Computed properties of Ca2Nb2Ni11Pd (I4/mmm)

This crystal was built from CaTaPd6 (P4/mmm) by replacing 91.7% of the Pd by Ni in an ordered pattern, then replacing Ta by Nb.

The geometry is from r2SCAN (VASP, 500 eV cutoff) under symmetry constraints. Values from PBEsol (VASP) and the machine-learned potential SevenNet-0 follow a separate relaxation.

Computing times, on virtual CPUs of a shared AMD EPYC server
Method | k-points | One run
r2SCAN (VASP) | 6×6×6 | 3.3 min on 12 CPUs
PBEsol (VASP) | 6×6×6 | 2 min on 6 CPUs
SevenNet-0 | n/a | under 1 s on 1 CPU
One run is the wall time to compute the 16-atom cell from scratch, at fixed geometry with those k-points, plus any analysis of its bands, orbitals and charges, which differs between methods.

The properties listed below are for a state with no moment on Ni. The density of states is a broadened average over interpolated bands, and can be 20% or more from the value at the Fermi level itself.

The crystal is tetragonal (I4/mmm). Its primitive cell in POSCAR format:
Ca2Nb2Ni11Pd
1.0
-3.7745 3.7745 0
-3.7745 -3.7745 0
3.7745 0 7.41
Ca Ni Pd Nb
2 11 1 2
Direct
0 0 0
0.5 0.5 0
0.9992 0.4992 0.9984
0.5008 0.0008 0.0016
0.25 0.75 0.5
0.3765 0.8765 0.2664
0.8899 0.3899 0.2664
0.6101 0.1101 0.7336
0.1235 0.6235 0.7336
0.8899 0.8765 0.2664
0.3765 0.3899 0.2664
0.1235 0.1101 0.7336
0.6101 0.6235 0.7336
0.75 0.25 0.5
0.25 0.25 0.5
0.75 0.75 0.5

Property | r2SCAN | PBEsol | SevenNet-0
Formation energy (eV/atom) | −0.062 | −0.120 | −0.104
Volume per atom (Å³) | 13.20 | 12.94 | 13.66
Bulk modulus (GPa) | n/a | n/a | 121
Density of states within 0.4 eV of E_F (states/eV per atom) | 0.79 | 0.85 | n/a

It has no band gap in r2SCAN, and the states at the Fermi level are mainly Ni d.

At 0 K, SevenNet-0 finds no imaginary vibration in a supercell of 64 atoms.